Rb2AcOsO6 (Fm-3m)

The starting structure is a calculated one from the Alexandria database (agm004923181).

r2SCAN: meta-GGA DFT (our DFT code), gave the structure
HSE06: hybrid DFT (our DFT code), at the r2SCAN geometry
PBEsol: plane-wave DFT (our DFT code), relaxed for itself

Computing times, on virtual CPUs of a shared AMD EPYC server
Method | k-points | One run
r2SCAN (our DFT code) | 6×6×6 | 28 s on 1 CPU
r2SCAN (VASP) | 6×6×6 | not given
PBEsol (our DFT code) | 6×6×6 | 27 s on 1 CPU
rMS-RPBEl (VASP) | 6×6×6 | not given
r2SCAN (our DFT code, second run) | 6×6×6 | 21 s on 1 CPU
HSE06 (our DFT code) | 6×6×6 | 51 s on 8 CPUs
One run is the wall time to compute the 10-atom cell from scratch, at fixed geometry with those k-points, plus any analysis of its bands, orbitals and charges, which differs between methods.

HSE06 tends to make a metal's bands too wide and its moments too large, so a GGA is often nearer to measurement. The density of states is a broadened average over interpolated bands, and can be 20% or more from the value at the Fermi level itself.

The crystal is cubic (Fm-3m). Its primitive cell in JSON:
{"lattice_angstrom": [[0.0, 4.3539, 4.3539], [4.3539, 0.0, 4.3539], [4.3539, 4.3539, 0.0]], "species": ["O", "O", "O", "O", "O", "O", "Rb", "Rb", "Os", "Ac"], "fractional": [[0.7161, 0.2839, 0.2839], [0.2839, 0.7161, 0.7161], [0.2839, 0.7161, 0.2839], [0.7161, 0.2839, 0.7161], [0.2839, 0.2839, 0.7161], [0.7161, 0.7161, 0.2839], [0.25, 0.25, 0.25], [0.75, 0.75, 0.75], [0.5, 0.5, 0.5], [0.0, 0.0, 0.0]]}

Property | Method and value
Formation energy (eV/atom) | r2SCAN gives −2.036, PBEsol gives −1.928
Volume per atom (Å³) | r2SCAN gives 16.51, PBEsol gives 16.25
Bulk modulus (GPa) | PBEsol gives 110
Density of states at E_F (states/eV per atom) | r2SCAN gives 0.51, HSE06 gives 0.43, PBEsol gives 0.46
Shear modulus (GPa) | PBEsol gives 48
Debye temperature from elasticity (K) | PBEsol gives 344

It has no band gap in r2SCAN, and the states at the Fermi level are mainly Os d and O p. It has none in HSE06 either.

At 0 K, PBEsol finds no imaginary vibration at the zone centre.